Relaxed structures: Y5PdIn4

Films of Y5PdIn4 with (101) faces were cut to different thicknesses. Each has the bulk's composition, and bare surfaces. Indices refer to the conventional cell of the ordered crystal (P4/mmm). The in-plane lattice was held at the bulk's, and all atoms relaxed.

Y5PdIn4 (P4/mmm), relaxed in r2SCAN+D3(BJ):
{"group": "P4/mmm", "cell": {"a": 3.521, "c": 20.197}, "sites": [["In", "2h", 0.5, 0.5, 0.1039], ["In", "2h", 0.5, 0.5, 0.3112], ["Pd", "1d", 0.5, 0.5, 0.5], ["Y", "1a", 0, 0, 0], ["Y", "2g", 0, 0, 0.2083], ["Y", "2g", 0, 0, 0.4161]]}

The (101) surface of Y5PdIn4 (P4/mmm), 6.9 Å film, relaxed in r2SCAN:
20
Lattice="20.5897 0 0 0 3.5458 0 0 0 19.3201" pbc="T T F"
In 2.009 1.773 6.582
Y 11.557 0 6.939
Y 15.389 0 7.145
In 5.354 1.773 7.086
Y 20.326 0 8.049
Y 7.792 0 8.524
Pd 10.243 1.773 8.535
In 17.64 1.773 8.631
Y 3.33 0 8.816
In 13.24 1.773 8.976
In 5.517 1.773 10.344
Y 15.428 0 10.504
In 1.118 1.773 10.689
Y 10.965 0 10.796
Pd 8.515 1.773 10.785
Y 19.022 0 11.271
Y 3.368 0 12.176
In 13.404 1.773 12.234
Y 7.201 0 12.381
In 16.749 1.773 12.738

The (101) surface of Y5PdIn4 (P4/mmm), 6.9 Å film, relaxed in PBEsol:
20
Lattice="20.3355 0 0 0 3.5022 0 0 0 19.3201" pbc="T T F"
In 1.99 1.751 6.603
Y 11.437 0 6.953
In 5.29 1.751 7.099
Y 15.2 0 7.19
Y 20.066 0 8.073
Y 7.696 0 8.537
Pd 10.125 1.751 8.551
In 17.416 1.751 8.676
Y 3.289 0 8.814
In 13.074 1.751 8.991
In 5.452 1.751 10.329
Y 15.237 0 10.507
In 1.111 1.751 10.644
Y 10.83 0 10.783
Pd 8.401 1.751 10.77
Y 18.795 0 11.247
Y 3.326 0 12.13
In 13.236 1.751 12.221
Y 7.089 0 12.367
In 16.536 1.751 12.717

The (101) surface of Y5PdIn4 (P4/mmm), 10.3 Å film, relaxed in r2SCAN:
30
Lattice="20.5897 0 0 0 3.5458 0 0 0 22.7699" pbc="T T F"
In 1.113 1.773 6.463
In 5.818 1.773 6.944
Y 11.649 0 6.983
Y 15.563 0 7.606
Y 19.542 0 7.859
Y 3.346 0 7.999
Pd 10.31 1.773 8.586
Y 8.003 0 8.687
In 13.354 1.773 8.993
In 17.351 1.773 9.526
In 1.032 1.773 9.693
In 5.318 1.773 9.959
Y 11.164 0 10.658
Y 15.093 0 11.174
Y 19.368 0 11.385
Pd 9.074 1.773 11.385
Y 3.054 0 11.596
Y 6.983 0 12.112
In 12.83 1.773 12.811
In 17.115 1.773 13.077
In 0.797 1.773 13.244
In 4.793 1.773 13.777
Y 10.144 0 14.083
Pd 7.837 1.773 14.184
Y 14.801 0 14.771
Y 19.195 0 14.911
Y 2.584 0 15.164
Y 6.498 0 15.787
In 12.329 1.773 15.826
In 17.034 1.773 16.307

The (101) surface of Y5PdIn4 (P4/mmm), 10.3 Å film, relaxed in PBEsol:
30
Lattice="20.3355 0 0 0 3.5022 0 0 0 22.7699" pbc="T T F"
In 1.157 1.751 6.517
Y 11.511 0 6.991
In 5.732 1.751 6.992
Y 15.391 0 7.605
Y 19.319 0 7.904
Y 3.311 0 8.106
Pd 10.164 1.751 8.593
Y 7.886 0 8.764
In 13.206 1.751 8.98
In 17.148 1.751 9.528
In 1.023 1.751 9.742
In 5.248 1.751 10.014
Y 11.043 0 10.632
Y 14.908 0 11.142
Y 19.129 0 11.385
Pd 8.962 1.751 11.385
Y 3.015 0 11.628
Y 6.881 0 12.137
In 12.675 1.751 12.756
In 16.9 1.751 13.028
In 0.775 1.751 13.242
In 4.718 1.751 13.79
Y 10.038 0 14.006
Pd 7.759 1.751 14.177
Y 14.612 0 14.664
Y 18.939 0 14.866
Y 2.532 0 15.165
Y 6.412 0 15.779
In 12.192 1.751 15.777
In 16.766 1.751 16.253

The (101) surface of Y5PdIn4 (P4/mmm), 13.8 Å film, relaxed in r2SCAN:
40
Lattice="20.5897 0 0 0 3.5458 0 0 0 26.2197" pbc="T T F"
In 1.22 1.773 6.454
Y 11.673 0 6.879
In 5.818 1.773 7.165
Y 15.493 0 7.281
Y 19.541 0 7.689
Y 3.341 0 8.153
Pd 10.281 1.773 8.5
Y 7.975 0 8.878
In 13.42 1.773 8.881
In 17.293 1.773 9.208
In 0.9 1.773 9.656
In 5.29 1.773 10.231
Y 11.255 0 10.482
Y 15.153 0 11.017
Y 19.16 0 11.279
Y 2.837 0 11.632
Pd 9.251 1.773 11.568
Y 7.148 0 12.39
In 12.896 1.773 12.597
In 17 1.773 13.039
In 0.536 1.773 13.18
In 4.641 1.773 13.622
Y 10.389 0 13.83
Y 14.7 0 14.587
Pd 8.286 1.773 14.651
Y 18.967 0 14.941
Y 2.384 0 15.203
Y 6.282 0 15.738
In 12.246 1.773 15.989
In 16.637 1.773 16.563
In 0.243 1.773 17.011
Y 9.562 0 17.342
In 4.116 1.773 17.339
Pd 7.256 1.773 17.72
Y 14.196 0 18.067
Y 18.586 0 18.531
Y 2.044 0 18.938
In 11.718 1.773 19.054
Y 5.864 0 19.341
In 16.317 1.773 19.766

The (101) surface of Y5PdIn4 (P4/mmm), 13.8 Å film, relaxed in PBEsol:
40
Lattice="20.3355 0 0 0 3.5022 0 0 0 26.2197" pbc="T T F"
In 1.215 1.751 6.515
Y 11.667 0 6.957
Y 15.301 0 7.139
In 5.782 1.751 7.278
Y 19.232 0 7.689
Y 3.302 0 8.231
Pd 10.225 1.751 8.548
Y 7.935 0 9.005
In 13.434 1.751 8.953
In 16.974 1.751 9.156
In 0.82 1.751 9.661
In 5.233 1.751 10.315
Y 11.237 0 10.507
Y 15.044 0 11.135
Y 18.83 0 11.222
Pd 9.094 1.751 11.423
Y 2.756 0 11.595
Y 7.074 0 12.462
In 12.78 1.751 12.676
In 0.455 1.751 13.071
In 16.865 1.751 13.149
In 4.54 1.751 13.544
Y 10.247 0 13.758
Y 14.564 0 14.625
Pd 8.226 1.751 14.796
Y 18.826 0 14.997
Y 2.276 0 15.084
Y 6.083 0 15.713
In 12.087 1.751 15.904
In 16.5 1.751 16.559
In 0.346 1.751 17.064
Y 9.385 0 17.215
In 3.886 1.751 17.267
Pd 7.095 1.751 17.672
Y 14.018 0 17.989
Y 18.424 0 18.531
In 11.538 1.751 18.942
Y 2.019 0 19.081
Y 5.653 0 19.263
In 16.105 1.751 19.704

The (101) surface of Y5PdIn4 (P4/mmm), 13.8 Å film, relaxed in r2SCAN+D3(BJ):
40
Lattice="20.4967 0 0 0 3.5218 0 0 0 26.2197" pbc="T T F"
In 1.213 1.761 6.462
Y 11.677 0 6.904
Y 15.422 0 7.223
In 5.823 1.761 7.213
Y 19.418 0 7.673
Y 3.331 0 8.166
Pd 10.268 1.761 8.528
Y 7.965 0 8.941
In 13.424 1.761 8.919
In 17.179 1.761 9.193
In 0.868 1.761 9.643
In 5.269 1.761 10.267
Y 11.257 0 10.504
Y 15.115 0 11.067
Y 19.042 0 11.257
Pd 9.188 1.761 11.51
Y 2.799 0 11.61
Y 7.119 0 12.421
In 12.857 1.761 12.643
In 0.506 1.761 13.138
In 16.952 1.761 13.082
In 4.601 1.761 13.576
Y 10.338 0 13.799
Y 14.658 0 14.61
Pd 8.269 1.761 14.709
Y 18.913 0 14.963
Y 2.343 0 15.153
Y 6.2 0 15.716
In 12.189 1.761 15.952
In 16.59 1.761 16.577
In 0.279 1.761 17.027
Y 9.492 0 17.278
In 4.034 1.761 17.301
Pd 7.19 1.761 17.691
Y 14.126 0 18.053
Y 18.536 0 18.546
Y 2.035 0 18.997
In 11.635 1.761 19.006
Y 5.78 0 19.315
In 16.245 1.761 19.758
